ZrSnS3Se (C2/m)

The starting structure is that of SnS2 (Fd-3m), with 1/2 of the Sn replaced by Zr and 1/4 of the S replaced by Se in one ordered arrangement.

Method
The geometry is from r2SCAN (our DFT code, 500 eV cutoff) under symmetry constraints. Values from the hybrid HSE06 (our DFT code) and PBEsol (our DFT code) follow a separate relaxation.

Computing times, on virtual CPUs of a shared AMD EPYC server
Method | k-points | One run
r2SCAN (our DFT code) | 5×5×5 | 1.8 min on 1 CPU
r2SCAN (VASP) | 5×5×5 | not given
PBEsol (our DFT code) | 5×5×5 | 65 s on 1 CPU
rSCAN (VASP) | 5×5×5 | not given
mBEEF (VASP) | 5×5×5 | not given
HSE06 (our DFT code) | 5×5×5 | 80 s on 6 CPUs
One run is the wall time to compute the 12-atom cell from scratch, at fixed geometry with those k-points, plus any analysis of its bands, orbitals and charges, which differs between methods.

The formation energy's elemental references include the S8 molecule.

Properties
Band gap (eV): r2SCAN gives 0.31, HSE06 gives 0.74, PBEsol gives 0.00
Formation energy (eV/atom): r2SCAN gives −1.051, HSE06 gives −0.983, PBEsol gives −0.894
Volume per atom (Å³): r2SCAN gives 24.67, HSE06 gives 24.57, PBEsol gives 23.74
Bulk modulus (GPa): PBEsol gives 37
Harmonic-mean electron mass (m_e): r2SCAN gives 0.237, HSE06 gives 0.241
Harmonic-mean hole mass (m_e): r2SCAN gives 0.60, HSE06 gives 0.59

In r2SCAN the gap is nearly direct; the valence edge is mainly Se p and S p; the conduction edge is mainly Sn s, S p and Zr d.

Stability
At 0 K, PBEsol finds a vibration that is very soft or unstable.

Structure
The crystal is monoclinic (C2/m). Its primitive cell in fractional coordinates:
a, b, c = 7.463, 7.463, 7.389 Å; α, β, γ = 119.02°, 119.02°, 60.35°
S 0.2462 0.2462 0.7331
S 0.243 0.7674 0.2559
S 0.7674 0.243 0.2559
S 0.7538 0.7538 0.2669
S 0.757 0.2326 0.7441
S 0.2326 0.757 0.7441
Se 0.2561 0.2561 0.2435
Se 0.7439 0.7439 0.7565
Zr 0 0.5 0.5
Zr 0.5 0 0.5
Sn 0 0 0
Sn 0 0 0.5